Relaxed structures: BiSb

The crystal structure of BiSb was changed from R3m to rocksalt, zinc blende or NiAs type. The composition was held, and the atoms and the lattice relaxed within each structure's symmetry.

BiSb (R3m), relaxed in PBE (VASP):
{"group": "R3m", "cell": {"a": 4.487, "c": 11.839}, "sites": [["Bi", "3a", 0, 0, 0.7331], ["Sb", "3a", 0, 0, 0.2669]]}

BiSb (Fm-3m), unstable to distortion according to a learned potential, relaxed in PBE (VASP):
{"group": "Fm-3m", "cell": {"a": 6.396}, "sites": [["Bi", "4a", 0, 0, 0], ["Sb", "4b", 0, 0, 0.5]]}

BiSb (F-43m), unstable to distortion according to a learned potential, relaxed in PBE (VASP):
{"group": "F-43m", "cell": {"a": 7.144}, "sites": [["Bi", "4a", 0, 0, 0], ["Sb", "4d", 0.25, 0.25, 0.75]]}

BiSb (P63/mmc), unstable to distortion according to a learned potential, relaxed in PBE (VASP):
{"group": "P6_3/mmc", "cell": {"a": 4.427, "c": 7.826}, "sites": [["Bi", "2a", 0, 0, 0], ["Sb", "2c", "1/3", "2/3", 0.25]]}
